Relaxed structures: Ti2VSe6

Sheets with different numbers of layers were taken from layered Ti2VSe6, stacked as in the bulk. Each sheet stands free in vacuum, and its atoms and in-plane lattice relaxed.

Ti2VSe6 (C2/m), spin-polarized, relaxed in rVV10:
{"group": "C2/m", "cell": {"a": 16.232, "b": 3.516, "c": 7.493, "beta": 108.37}, "sites": [["Se", "4i", 0.0013, 0.5, 0.7553], ["Se", "4i", 0.1649, 0, 0.0805], ["Se", "4i", 0.1671, 0, 0.5827], ["Ti", "4i", 0.1642, 0.5, 0.3291], ["V", "2a", 0, 0, 0]]}

A sheet of Ti2VSe6 (C2/m), 1 layer, spin-polarized, relaxed in rVV10:
9
Lattice="3.515 0 0 -1.7575 9.1389 0 0 0 16.1464" pbc="T T F"
Se 0 2.009 6.498
Se 1.757 5.083 6.505
Se 0 8.163 6.514
V 0 0 8.073
Ti 1.757 3.006 8.077
Ti 0 6.132 8.07
Se 1.757 0.976 9.632
Se 0 4.056 9.642
Se 1.758 7.13 9.648

A sheet of Ti2VSe6 (C2/m), 2 layers, spin-polarized, relaxed in rVV10:
18
Lattice="3.5152 0 0 -1.7576 9.1429 0 0 0 22.4554" pbc="T T F"
Se 0 1.999 6.49
Se 1.758 5.079 6.492
Se 0 8.166 6.508
Ti 1.758 3.003 8.063
Ti 0 6.133 8.056
V 1.758 9.134 8.08
Se 1.758 0.974 9.627
Se 0 4.054 9.628
Se 1.758 7.122 9.639
Se 1.758 3.065 12.829
Se 0 6.06 12.816
Se 1.758 9.129 12.827
Ti 1.758 1.037 14.392
V 0 4.049 14.375
Ti 1.758 7.05 14.399
Se 1.758 5.016 15.947
Se 0 2.04 15.965
Se 0 8.103 15.964
